Tetragonal CoPt2Cu from first principles

The starting structure is a calculated one from the Alexandria database (agm003192029).

Structure relaxed by r2SCAN in our DFT code. Also run on that structure: PBEsol+SOC (VASP). Relaxed separately: the hybrid HSE06 (our DFT code) and PBEsol (our DFT code).

Computing times, on virtual CPUs of a shared AMD EPYC server
Method | k-points | One run
r2SCAN (our DFT code) | 14×14×5 | 64 s on 1 CPU
r2SCAN (VASP) | 14×14×5 | not given
PBEsol (our DFT code) | 14×14×5 | 39 s on 1 CPU
PBEsol+SOC (VASP) | 14×14×5 | not given
SCAN (VASP) | 14×14×5 | not given
HSE12s (our DFT code) | 11×11×4 | 46 s on 6 CPUs
HSE06 (our DFT code) | 11×11×4 | 39 s on 6 CPUs
PBEsol+DMFT (w2dynamics) | 22×22×8 | not given
One run is the wall time to compute the 4-atom cell from scratch, at fixed geometry with those k-points, plus any analysis of its bands, orbitals and charges, which differs between methods. DMFT's k-points and times are for primitive cells, which can have fewer atoms, and one run covers its bands and all the iterations of its loop.

r2SCAN tends to overstate a metal's moments. HSE06 tends to make a metal's bands too wide and its moments too large, so a GGA is often nearer to measurement. The density of states is a broadened average over interpolated bands, and can be 20% or more from the value at the Fermi level itself. Bulk CoPt2Cu was computed with parallel spins. At its relaxed geometry under PBEsol, the lower of two antiparallel starts ends about 50 meV per magnetic atom higher, and no other order was tried.

Property | Method and value
Formation energy (eV/atom) | r2SCAN gives −0.179, HSE06 gives −0.379, PBEsol gives −0.117
Spin moment per atom (μB) | r2SCAN gives 0.67, HSE06 gives 0.72, PBEsol gives 0.64, PBEsol+SOC gives 0.63
Volume per atom (Å³) | r2SCAN gives 13.40, HSE06 gives 13.92, PBEsol gives 13.11
Bulk modulus (GPa) | HSE06 gives 185, PBEsol gives 239
Density of states at E_F (states/eV per atom) | r2SCAN gives 0.64, HSE06 gives 0.34, PBEsol gives 0.73, PBEsol+SOC gives 0.81
Shear modulus (GPa) | HSE06 gives 65, PBEsol gives 101

It has no band gap in r2SCAN, and the states at the Fermi level are mainly Co d and Pt d. It has none in HSE12s or HSE06 either. Dynamical mean-field theory (PBEsol+DMFT in w2dynamics; U = 7.3 eV and J = 0.88 eV on Co d) describes the paramagnet at 600 K. Such results depend on U and J. The paramagnet is a metal whose quasiparticles are damped, so its mass enhancement is rough. It has a mass enhancement of 2.7 and unscreened d moments of up to 1.5 μB.

At 0 K, r2SCAN finds no imaginary vibration at the zone centre, though the machine-learned potential SevenNet-0 finds it unstable, with imaginary vibration in a supercell of 64 atoms (down to 27i cm⁻¹).

The crystal is tetragonal (P4/mmm). Its primitive cell in extended XYZ format, in Å:
4
Lattice="2.7197 0 0 0 2.7197 0 0 0 7.2442" pbc="T T T"
Co 0 0 0
Cu 0 0 3.622
Pt 1.36 1.36 1.789
Pt 1.36 1.36 5.456